Relaxed structures: PtAu

The crystal structure of PtAu was changed from CuPt type to P-6m2 or CsCl type. The composition was held, and the atoms and the lattice relaxed within each structure's symmetry.

PtAu (R-3m), relaxed in LDA:
{"group": "R-3m", "cell": {"a": 2.788, "c": 13.905}, "sites": [["Au", "3a", 0, 0, 0], ["Pt", "3b", 0, 0, 0.5]]}

PtAu (P-6m2), relaxed in LDA:
{"group": "P-6m2", "cell": {"a": 2.758, "c": 4.757}, "sites": [["Au", "1b", 0, 0, 0.5], ["Pt", "1e", "2/3", "1/3", 0]]}

PtAu (Pm-3m), unstable to distortion according to a learned potential, relaxed in LDA:
{"group": "Pm-3m", "cell": {"a": 3.153}, "sites": [["Au", "1b", 0.5, 0.5, 0.5], ["Pt", "1a", 0, 0, 0]]}
